Relaxed structures: KMgSbCl6

Films of KMgSbCl6 with (11-20) faces were cut to different thicknesses. Each has the bulk's composition, and bare surfaces. Indices refer to the conventional cell of the ordered crystal (P312). The in-plane lattice was held at the bulk's, and all atoms relaxed.

KMgSbCl6 (P312), relaxed in r2SCAN+D3(BJ):
{"group": "P312", "cell": {"a": 6.711, "c": 6.62}, "sites": [["Cl", "6l", 0.0175, 0.3779, 0.2784], ["K", "1a", 0, 0, 0], ["Mg", "1d", "1/3", "2/3", 0.5], ["Sb", "1f", "2/3", "1/3", 0.5]]}

The (11-20) surface of KMgSbCl6 (P312), 6.7 Å film, relaxed in HSE06:
18
Lattice="6.9446 0 0 0 11.687 0 0 0 18.9753" pbc="T T F"
Cl 1.81 3.472 6.828
Cl 1.526 8.105 6.793
Cl 1.405 11.57 7.187
Sb 3.11 9.773 7.511
Cl 4.65 0.5 8.096
Mg 2.717 1.859 8.151
K 0.415 5.611 8.468
Cl 4.996 7.829 8.584
Cl 4.515 3.873 9.167
Cl 2.43 9.717 9.808
Cl 1.949 1.986 10.391
K 6.529 11.455 10.507
Mg 4.227 7.702 10.824
Cl 2.295 6.343 10.879
Sb 3.834 3.93 11.464
Cl 5.539 5.726 11.789
Cl 5.134 9.315 12.147
Cl 5.419 2.261 12.182

The (11-20) surface of KMgSbCl6 (P312), 6.7 Å film, relaxed in PBEsol:
18
Lattice="6.831 0 0 0 11.5819 0 0 0 18.9753" pbc="T T F"
Cl 1.604 3.407 6.837
Cl 1.44 7.991 6.976
Cl 1.257 11.476 7.419
Sb 3.052 9.69 7.61
Cl 4.553 0.482 8.104
Mg 2.635 1.882 8.178
Cl 4.919 7.83 8.523
K 0.353 5.508 8.556
Cl 4.345 3.852 9.009
Cl 2.486 9.643 9.966
K 6.478 11.299 10.419
Cl 1.912 2.039 10.452
Mg 4.196 7.673 10.797
Cl 2.278 6.273 10.871
Sb 3.779 3.9 11.365
Cl 5.574 5.685 11.556
Cl 5.391 2.2 11.999
Cl 5.227 9.198 12.138

The (11-20) surface of KMgSbCl6 (P312), 6.7 Å film, relaxed in r2SCAN:
18
Lattice="6.8202 0 0 0 11.6543 0 0 0 18.9753" pbc="T T F"
Cl 1.56 3.386 6.644
Cl 1.689 7.924 7.146
Cl 1.292 11.426 7.314
Sb 3.172 9.759 7.642
Mg 2.529 1.879 8.042
Cl 4.545 0.646 8.068
K 0.388 5.386 8.625
Cl 5.162 8.003 8.728
Cl 4.184 4.036 8.985
Cl 2.636 9.863 9.991
Cl 1.658 2.176 10.247
K 6.432 11.213 10.35
Cl 2.275 6.473 10.907
Mg 4.291 7.707 10.933
Sb 3.648 3.932 11.333
Cl 5.529 5.599 11.661
Cl 5.131 2.097 11.83
Cl 5.26 9.213 12.331

The (11-20) surface of KMgSbCl6 (P312), 6.7 Å film, relaxed in r2SCAN+D3(BJ):
18
Lattice="6.6196 0 0 0 11.6233 0 0 0 18.9753" pbc="T T F"
Cl 1.461 3.345 6.544
Cl 1.783 7.851 7.178
Cl 1.245 11.332 7.291
Sb 3.183 9.747 7.666
Mg 2.398 1.865 7.984
Cl 4.457 0.719 8.07
K 0.393 5.329 8.589
Cl 5.165 8.032 8.822
Cl 3.987 4.086 8.965
Cl 2.633 9.898 10.01
Cl 1.455 2.22 10.153
K 6.226 11.14 10.387
Cl 2.162 6.531 10.906
Mg 4.222 7.677 10.991
Sb 3.437 3.935 11.309
Cl 5.375 5.52 11.684
Cl 4.836 2.039 11.797
Cl 5.159 9.157 12.431

The (11-20) surface of KMgSbCl6 (P312), 10.0 Å film, relaxed in HSE06:
27
Lattice="6.9446 0 0 0 11.687 0 0 0 22.3187" pbc="T T F"
Cl 2.467 3.243 6.163
Cl 1.628 8.069 6.908
Cl 1.645 11.618 7.176
K 0.521 5.055 7.634
Sb 3.179 9.739 7.775
Mg 3.113 1.96 7.946
Cl 4.648 0.312 8.758
Cl 4.724 3.828 8.844
Cl 4.804 7.994 9.161
Cl 1.598 2.493 9.759
Cl 2.062 9.658 9.959
Cl 1.983 5.957 10.352
K 0 0.222 11.159
Sb 3.472 4.038 11.159
Mg 3.472 7.817 11.159
Cl 4.961 5.957 11.967
Cl 4.883 9.658 12.36
Cl 5.347 2.493 12.56
Cl 2.141 7.994 13.158
Cl 2.221 3.828 13.475
Cl 2.296 0.312 13.561
Mg 3.831 1.96 14.373
Sb 3.766 9.739 14.543
K 6.423 5.055 14.684
Cl 5.3 11.618 15.143
Cl 5.317 8.069 15.411
Cl 4.478 3.243 16.156

The (11-20) surface of KMgSbCl6 (P312), 10.0 Å film, relaxed in PBEsol:
27
Lattice="6.831 0 0 0 11.5819 0 0 0 22.3187" pbc="T T F"
Cl 2.559 3.299 6.245
Cl 1.715 7.96 6.9
Cl 1.76 11.56 7.138
K 0.578 5.053 7.635
Sb 3.272 9.639 7.792
Mg 3.186 1.923 7.969
Cl 4.725 0.246 8.77
Cl 4.8 3.703 8.933
Cl 4.842 7.946 9.206
Cl 1.664 2.411 9.805
Cl 2.07 9.601 9.949
Cl 1.943 5.961 10.284
K 0 0.183 11.159
Sb 3.415 4.007 11.159
Mg 3.415 7.769 11.159
Cl 4.888 5.961 12.035
Cl 4.761 9.601 12.37
Cl 5.167 2.411 12.514
Cl 1.989 7.946 13.113
Cl 2.031 3.703 13.386
Cl 2.106 0.246 13.549
Mg 3.645 1.923 14.35
Sb 3.559 9.639 14.526
K 6.253 5.053 14.684
Cl 5.071 11.56 15.181
Cl 5.116 7.96 15.419
Cl 4.272 3.299 16.074

The (11-20) surface of KMgSbCl6 (P312), 10.0 Å film, relaxed in r2SCAN:
27
Lattice="6.8202 0 0 0 11.6543 0 0 0 22.3187" pbc="T T F"
Cl 2.465 3.224 6.146
Cl 1.592 8.022 6.944
Cl 1.583 11.598 7.211
K 0.532 5.04 7.628
Sb 3.147 9.708 7.796
Mg 3.05 1.948 7.956
Cl 4.575 0.31 8.837
Cl 4.664 3.822 8.842
Cl 4.767 7.965 9.155
Cl 1.514 2.514 9.746
Cl 2.011 9.624 9.986
Cl 1.917 5.959 10.342
K 0 0.211 11.159
Sb 3.41 4.028 11.159
Mg 3.41 7.798 11.159
Cl 4.903 5.959 11.976
Cl 4.809 9.624 12.333
Cl 5.306 2.514 12.573
Cl 2.053 7.965 13.164
Cl 2.245 0.31 13.482
Cl 2.156 3.822 13.476
Mg 3.77 1.948 14.362
Sb 3.673 9.708 14.523
K 6.288 5.04 14.691
Cl 5.237 11.598 15.108
Cl 5.228 8.022 15.375
Cl 4.355 3.224 16.173

The (11-20) surface of KMgSbCl6 (P312), 10.0 Å film, relaxed in r2SCAN+D3(BJ):
27
Lattice="6.6196 0 0 0 11.6233 0 0 0 22.3187" pbc="T T F"
Cl 2.184 3.16 6.148
Cl 1.523 8.001 6.927
Cl 1.354 11.535 7.33
K 0.429 5.111 7.671
Sb 3.012 9.706 7.842
Mg 2.798 1.953 7.991
Cl 4.407 3.863 8.769
Cl 4.315 0.361 8.976
Cl 4.64 7.926 9.126
Cl 1.306 2.567 9.785
Cl 1.87 9.512 10.022
Cl 1.791 5.914 10.417
K 0 0.17 11.159
Sb 3.31 3.981 11.159
Mg 3.31 7.734 11.159
Cl 4.829 5.914 11.902
Cl 4.749 9.512 12.297
Cl 5.313 2.567 12.533
Cl 1.98 7.926 13.192
Cl 2.305 0.361 13.343
Cl 2.212 3.863 13.55
Mg 3.822 1.953 14.328
Sb 3.608 9.706 14.476
K 6.19 5.111 14.648
Cl 5.266 11.535 14.989
Cl 5.096 8.001 15.391
Cl 4.435 3.16 16.171

The (11-20) surface of KMgSbCl6 (P312), 13.4 Å film, relaxed in HSE06:
36
Lattice="6.9446 0 0 0 11.687 0 0 0 25.662" pbc="T T F"
Cl 2.516 3.527 6.56
Cl 1.596 8.162 6.679
Cl 1.783 11.655 7.002
Sb 3.26 9.696 7.553
K 0.335 5.384 7.772
Mg 3.156 1.877 8.006
Cl 4.876 0.278 8.364
Cl 4.839 7.745 8.807
Cl 4.914 3.606 9.31
Cl 2.26 9.687 9.763
Cl 1.855 2.142 10.008
Cl 2.055 6.043 10.27
K 6.641 0.182 10.971
Mg 3.695 7.767 10.954
Sb 3.449 3.969 11.329
Cl 5.094 9.448 12.026
Cl 4.98 5.902 12.096
Cl 4.862 2.269 12.695
Cl 2.082 8.113 12.967
Cl 1.964 0.059 13.566
Cl 1.851 3.605 13.636
Sb 3.496 9.812 14.333
Mg 3.25 1.924 14.708
K 0.304 6.025 14.691
Cl 4.889 0.199 15.392
Cl 5.089 7.986 15.655
Cl 4.685 3.844 15.899
Cl 2.03 9.449 16.353
Cl 2.106 1.902 16.855
Cl 2.068 6.121 17.298
Mg 3.789 7.721 17.656
K 6.609 11.228 17.89
Sb 3.684 3.853 18.109
Cl 5.162 5.812 18.66
Cl 5.348 2.318 18.983
Cl 4.429 9.37 19.102

The (11-20) surface of KMgSbCl6 (P312), 13.4 Å film, relaxed in PBEsol:
36
Lattice="6.831 0 0 0 11.5819 0 0 0 25.662" pbc="T T F"
Cl 2.529 3.498 6.605
Cl 1.528 8.066 6.805
Cl 1.78 0.026 7.123
Sb 3.233 9.607 7.664
K 0.371 5.291 7.775
Mg 3.226 1.886 8.079
Cl 4.855 0.166 8.492
Cl 4.811 7.738 8.933
Cl 4.956 3.491 9.242
Cl 2.195 9.602 9.883
Cl 1.871 2.153 10.071
Cl 2.016 5.94 10.294
K 6.61 0.164 11.04
Mg 3.591 7.719 11.035
Sb 3.45 3.934 11.316
Cl 4.949 5.929 12.134
Cl 4.966 9.436 12.168
Cl 4.871 2.218 12.709
Cl 1.96 8.009 12.953
Cl 1.882 0.138 13.528
Cl 1.865 3.645 13.494
Sb 3.381 9.725 14.346
Mg 3.24 1.928 14.627
K 0.221 5.955 14.622
Cl 4.815 0.149 15.368
Cl 4.96 7.944 15.591
Cl 4.636 3.811 15.779
Cl 1.874 9.282 16.42
Cl 2.02 1.947 16.729
Cl 1.976 5.956 17.17
Mg 3.605 7.677 17.583
K 6.46 11.082 17.887
Sb 3.598 3.816 17.998
Cl 5.051 5.817 18.539
Cl 5.303 2.275 18.857
Cl 4.302 9.289 19.057

The (11-20) surface of KMgSbCl6 (P312), 13.4 Å film, relaxed in r2SCAN:
36
Lattice="6.8202 0 0 0 11.6543 0 0 0 25.662" pbc="T T F"
Cl 2.513 3.532 6.567
Cl 1.489 8.142 6.779
Cl 1.739 0.009 7.073
Sb 3.201 9.674 7.608
K 0.292 5.351 7.754
Mg 3.167 1.904 8.041
Cl 4.827 0.227 8.447
Cl 4.801 7.742 8.874
Cl 4.898 3.56 9.274
Cl 2.207 9.672 9.841
Cl 1.804 2.182 10.014
Cl 1.999 6.001 10.26
K 6.596 0.146 11.012
Mg 3.616 7.744 11
Sb 3.401 3.955 11.323
Cl 4.943 5.916 12.123
Cl 5.022 9.437 12.1
Cl 4.817 2.214 12.689
Cl 2.004 8.041 12.973
Cl 1.877 0.088 13.539
Cl 1.798 3.61 13.562
Sb 3.419 9.782 14.339
Mg 3.204 1.917 14.662
K 0.224 5.973 14.65
Cl 4.821 0.174 15.402
Cl 5.016 8.009 15.648
Cl 4.613 3.845 15.821
Cl 1.922 9.387 16.388
Cl 2.019 1.915 16.788
Cl 1.994 6.054 17.215
Mg 3.653 7.732 17.621
K 6.529 11.178 17.908
Sb 3.619 3.846 18.054
Cl 5.081 5.836 18.589
Cl 5.331 2.314 18.883
Cl 4.307 9.359 19.095

The (11-20) surface of KMgSbCl6 (P312), 13.4 Å film, relaxed in r2SCAN+D3(BJ):
36
Lattice="6.6196 0 0 0 11.6233 0 0 0 25.662" pbc="T T F"
Cl 2.466 3.536 6.556
Cl 1.395 8.14 6.798
Cl 1.662 0.02 7.088
Sb 3.117 9.656 7.631
K 0.242 5.354 7.725
Mg 3.089 1.915 8.05
Cl 4.728 0.226 8.481
Cl 4.69 7.702 8.896
Cl 4.785 3.55 9.285
Cl 2.119 9.653 9.864
Cl 1.697 2.196 9.997
Cl 1.871 5.985 10.279
K 6.416 0.124 11.045
Mg 3.499 7.71 11.014
Sb 3.278 3.939 11.327
Cl 4.824 5.891 12.132
Cl 4.936 9.371 12.115
Cl 4.709 2.205 12.68
Cl 1.91 8.017 12.982
Cl 1.796 0.08 13.53
Cl 1.684 3.559 13.547
Sb 3.341 9.751 14.335
Mg 3.12 1.898 14.648
K 0.203 5.936 14.617
Cl 4.749 0.173 15.383
Cl 4.922 8.008 15.665
Cl 4.501 3.841 15.798
Cl 1.834 9.362 16.377
Cl 1.929 1.89 16.766
Cl 1.892 6.037 17.181
Mg 3.531 7.727 17.612
K 6.378 11.165 17.937
Sb 3.502 3.845 18.031
Cl 4.957 5.832 18.574
Cl 5.225 2.329 18.864
Cl 4.154 9.348 19.106
